Computed properties of AuCo2BiO4 (C2/m)

The starting structure is that of PdCoO2 (R-3m), with Pd replaced by equal parts of Au and Bi in one ordered arrangement.

PBEsol: plane-wave DFT (VASP), gave the structure
PET-OMat-S: machine-learned potential, relaxed for itself

Computing times, on virtual CPUs of a shared server
Method | k-points | One run
PBEsol (VASP) | 13×8×13 | 2.7 min on 6 CPUs
PET-OMat-S | n/a | under 1 s on 1 CPU
One run is the wall time to compute the 8-atom cell from scratch, at fixed geometry with those k-points, plus any analysis of its bands, orbitals and charges, which differs between methods.

The density of states is a broadened average over interpolated bands, and can be 20% or more from the value at the Fermi level itself. The properties listed below are for a state with no moment on Co.

Formation energy (eV/atom): PBEsol gives −0.858
Volume per atom (Å³): PBEsol gives 11.96, PET-OMat-S gives 12.32
Bulk modulus (GPa): PET-OMat-S gives 151
Density of states at E_F (states/eV per atom): PBEsol gives 0.33

It has no band gap in PBEsol.

At 0 K, PET-OMat-S finds no imaginary vibration in a supercell of 32 atoms.

The crystal is monoclinic (C2/m). Its primitive cell in extended XYZ format, in Å:
8
Lattice="-2.9533 0 0 0 -0.618 4.9155 1.4767 6.5911 0.0002" pbc="T T T"
O 0 3.939 2.154
O 0 2.324 0.304
O -1.477 3.649 4.611
O -1.477 2.034 2.762
Co -1.477 3.143 1.237
Co 0 2.83 3.679
Au -1.477 -0.309 2.458
Bi 0 0 0